Relaxed structures: MnFeHfSi2

One point defect at a time was put into MnFeHfSi2: Fe vacancy; Hf-on-Fe antisite; C interstitial. The perfect cell has 25 atoms. Its lattice was held, and the atoms relaxed.

MnFeHfSi2 (I-4m2), spin-polarized, relaxed in r2SCAN:
{"group": "I-4m2", "cell": {"a": 3.67, "c": 10.492}, "sites": [["Fe", "2d", 0, 0.5, 0.75], ["Hf", "2a", 0, 0, 0], ["Mn", "2c", 0, 0.5, 0.25], ["Si", "4e", 0, 0, 0.3908]]}

A neutral Fe vacancy in MnFeHfSi2 (I-4m2), 25-atom cell, spin-polarized, relaxed in r2SCAN:
{"group": "I-4", "cell": {"a": 8.207, "c": 10.492}, "sites": [["Fe", "8g", 0.1041, 0.2022, 0.2489], ["Hf", "2a", 0, 0, 0], ["Hf", "8g", 0.1028, 0.7015, 0.4971], ["Mn", "2c", 0, 0.5, 0.25], ["Mn", "8g", 0.0982, 0.1962, 0.7508], ["Si", "4e", 0, 0, 0.3905], ["Si", "8g", 0.095, 0.6873, 0.8868], ["Si", "8g", 0.0991, 0.7004, 0.1078]]}

A neutral Fe vacancy in MnFeHfSi2 (I-4m2), 25-atom cell, spin-polarized, relaxed in PBEsol:
{"group": "I-4", "cell": {"a": 8.261, "c": 9.935}, "sites": [["Fe", "8g", 0.1083, 0.2004, 0.2489], ["Hf", "2a", 0, 0, 0], ["Hf", "8g", 0.1037, 0.704, 0.4983], ["Mn", "2c", 0, 0.5, 0.25], ["Mn", "8g", 0.1036, 0.1932, 0.7513], ["Si", "4e", 0, 0, 0.3837], ["Si", "8g", 0.0899, 0.68, 0.8745], ["Si", "8g", 0.096, 0.6991, 0.111]]}

A neutral Hf-on-Fe antisite in MnFeHfSi2 (I-4m2), 25-atom cell, spin-polarized, relaxed in r2SCAN:
{"group": "I-4", "cell": {"a": 8.207, "c": 10.492}, "sites": [["Fe", "8g", 0.1059, 0.198, 0.2532], ["Hf", "2a", 0, 0, 0], ["Hf", "2d", 0, 0.5, 0.75], ["Hf", "8g", 0.0951, 0.6977, 0.498], ["Mn", "2c", 0, 0.5, 0.25], ["Mn", "8g", 0.1003, 0.1943, 0.7475], ["Si", "4e", 0, 0, 0.3922], ["Si", "8g", 0.098, 0.7036, 0.1146], ["Si", "8g", 0.1068, 0.7144, 0.8989]]}

A neutral Hf-on-Fe antisite in MnFeHfSi2 (I-4m2), 25-atom cell, spin-polarized, relaxed in PBEsol:
{"group": "I-4", "cell": {"a": 8.261, "c": 9.935}, "sites": [["Fe", "8g", 0.1053, 0.1973, 0.2547], ["Hf", "2a", 0, 0, 0], ["Hf", "2d", 0, 0.5, 0.75], ["Hf", "8g", 0.095, 0.6985, 0.4915], ["Mn", "2c", 0, 0.5, 0.25], ["Mn", "8g", 0.0972, 0.2018, 0.7444], ["Si", "4e", 0, 0, 0.3853], ["Si", "8g", 0.0982, 0.7065, 0.1246], ["Si", "8g", 0.1059, 0.7177, 0.897]]}

A neutral C interstitial in MnFeHfSi2 (I-4m2), 25-atom cell, spin-polarized, relaxed in r2SCAN:
26
Lattice="-1.8351 5.5053 -5.246 5.5053 1.8351 5.246 1.8351 -5.5053 -5.246" pbc="T T T"
Mn 1.835 0.071 -7.903
Fe 0.034 1.909 -7.844
Si 0.05 0.01 -6.407
Si 3.62 0.131 -6.407
Hf 1.826 -5.446 -5.251
Hf 1.845 -1.775 -5.26
Hf 1.826 1.916 -5.26
Si 3.665 -3.604 -4.115
Si 0.009 0.076 -4.127
Si 3.661 0.065 -4.127
Si 0.005 3.745 -4.115
Mn 3.666 -1.762 -2.659
Fe 1.835 0.071 -2.663
Fe 5.506 0.056 -2.669
Mn 0.005 1.903 -2.659
Mn 3.675 1.858 -2.614
Fe 1.801 3.738 -2.598
C 3.67 3.741 -2.195
Si 5.505 -1.765 -1.198
Si 1.879 -1.704 -1.152
Si 1.791 1.845 -1.152
Hf 3.679 0.082 -0.005
Hf 3.67 3.741 0.009
Si 5.505 -1.765 1.093
Mn 5.5 0.118 2.632
Fe 3.669 1.921 2.577

A neutral C interstitial in MnFeHfSi2 (I-4m2), 25-atom cell, spin-polarized, relaxed in PBEsol:
26
Lattice="-1.8473 5.5419 -4.9676 5.5419 1.8473 4.9676 1.8473 -5.5419 -4.9676" pbc="T T T"
Mn 1.847 0.071 -7.464
Fe 0.022 1.916 -7.428
Si 0.03 0.018 -6.123
Hf 1.83 -5.489 -4.999
Hf 1.872 -1.786 -4.979
Hf 1.823 1.928 -4.979
Si 3.686 -3.644 -3.843
Si 0.001 0.029 -3.796
Si 3.693 0.113 -3.796
Si 0.008 3.786 -3.843
Mn 3.682 -1.785 -2.536
Fe 1.847 0.071 -2.532
Fe 5.557 0.08 -2.523
Mn 0.012 1.927 -2.536
Fe 1.825 3.768 -2.46
Mn 3.7 1.958 -2.448
C 3.695 3.766 -2.06
Si 5.542 -1.776 -1.261
Si 1.879 -1.716 -1.184
Si 1.816 1.858 -1.184
Si 1.817 5.666 -1.155
Hf 3.712 0.089 -0.032
Hf 3.695 3.766 0.125
Si 5.542 -1.776 1.011
Fe 3.679 1.909 2.444
Mn 5.536 0.031 2.52
